Computed properties of Sr2TiCrTe6 (P-3m1)

This crystal was built from Sr2TiVTe6 (P-3m1; itself made from BaTiS3 by substitution) by replacing V by Cr.

PBEsol: plane-wave DFT (VASP), gave the structure
MACE-MPA-0: machine-learned potential, relaxed for itself

Computing times, on virtual CPUs of a shared server
Method | k-points | One run
PBEsol (VASP) | 5×5×6 | 3.2 min on 16 CPUs
MACE-MPA-0 | n/a | under 1 s on 1 CPU
One run is the wall time to compute the 10-atom cell from scratch, at fixed geometry with those k-points, plus any analysis of its bands, orbitals and charges, which differs between methods.

A machine-learned potential finds that this structure, once disturbed, distorts and gains at least 56 meV per atom. The density of states is a broadened average over interpolated bands, and can be 20% or more from the value at the Fermi level itself. The spins were started parallel, and another order may lie lower.

Method | Formation energy (eV/atom) | Spin moment per atom (μB) | Volume per atom (Å³) | Density of states at E_F (states/eV per atom)
PBEsol | −0.770 | 0.27 | 28.92 | 0.58
MACE-MPA-0 | −0.835 | n/a | 31.10 | n/a

It has no band gap in PBEsol, and the states at the Fermi level are mainly Te p.

At 0 K, MACE-MPA-0 finds it unstable, with imaginary vibration at the zone centre (down to 43i cm⁻¹).

The crystal is trigonal (P-3m1). Its primitive cell in extended XYZ format, in Å:
10
Lattice="7.4014 0 0 -3.7007 6.4098 0 0 0 6.0958" pbc="T T T"
Ti 0 0 3.048
Cr 0 0 0
Sr 0 4.273 4.604
Sr 3.701 2.137 1.492
Te 5.462 1.12 4.633
Te 1.761 5.29 1.463
Te 0 2.24 1.463
Te 3.701 4.17 4.633
Te -1.761 5.29 1.463
Te 1.94 1.12 4.633